Computed properties of Pt2Ni3CuAl6 (Amm2)

The starting structure is that of NiAl (Pm-3m), with 1/3 of the Ni replaced by Pt and 1/6 of the Ni replaced by Cu in one ordered arrangement.

Method
The geometry is from r2SCAN (VASP, 500 eV cutoff) under symmetry constraints. Single-point runs followed with the hybrid HSE06 (VASP). Values from the machine-learned potential PET-OMat-S follow a separate relaxation.

Computing times, on virtual CPUs of a shared Intel Xeon server
Method | k-points | One run
r2SCAN (VASP) | 11×6×6 | 5.2 min on 16 CPUs
MS-B86bl (VASP) | 11×6×6 | 8.4 min on 8 CPUs
SCAN (VASP) | 11×6×6 | 8.7 min on 12 CPUs
HSE06 (VASP) | 10×6×6 | 2.5 h on 16 CPUs
PET-OMat-S | n/a | under 1 s on 1 CPU
One run is the wall time to compute the 12-atom cell from scratch, at fixed geometry with those k-points, plus any analysis of its bands, orbitals and charges, which differs between methods. HSE06 (VASP) takes its exact exchange from every second k-point along each axis.

The properties listed below are for a state with no moment on Ni. HSE06 tends to make a metal's bands too wide and its moments too large, so a GGA is often nearer to measurement. The density of states is a broadened average over interpolated bands, and can be 20% or more from the value at the Fermi level itself.

Structure
The crystal is orthorhombic, Amm2 (No. 38), with a = 2.939 Å, b = 5.954 Å, c = 17.576 Å. Its sites are Al 4e (1/2, 0.243, 0.0768), 4e (1/2, 0.252, 0.2587), 4e (1/2, 0.258, 0.4148); Ni 2a (0, 0, 0.9969), 2a (0, 0, 0.3371), 2a (0, 0, 0.8349); Cu 2a (0, 0, 0.4952); Pt 2a (0, 0, 0.1700), 2a (0, 0, 0.6652).

Stability
At 0 K, PET-OMat-S finds no imaginary vibration in a supercell of 48 atoms.

Properties
Property | Method and value
Formation energy (eV/atom) | r2SCAN gives −0.723, PET-OMat-S gives −0.676
Volume per atom (Å³) | r2SCAN gives 12.81, PET-OMat-S gives 13.13
Bulk modulus (GPa) | PET-OMat-S gives 156
Density of states within 0.4 eV of E_F (states/eV per atom) | r2SCAN gives 0.32, HSE06 gives 0.25

It has no band gap in r2SCAN, and the states at the Fermi level are mainly Ni d and Pt d. It has none in HSE06 either. The force field EAM has no result, as it relaxes the crystal to another structure.